Relaxed structures: Na2AgInP2

In Na2AgInP2, every Ag atom was replaced by Li, Cu or Au. Each began in the structure of Na2AgInP2, and the atoms and the lattice relaxed within its symmetry.

Na2AuInP2 (P-4m2), held on the lattice of Na2AgInP2, relaxed in PBE (VASP):
{"group": "P-4m2", "cell": {"a": 4.273, "c": 7.174}, "sites": [["Au", "1a", 0, 0, 0], ["In", "1b", 0.5, 0.5, 0], ["Na", "2g", 0, 0.5, 0.6459], ["P", "2g", 0, 0.5, 0.233]]}
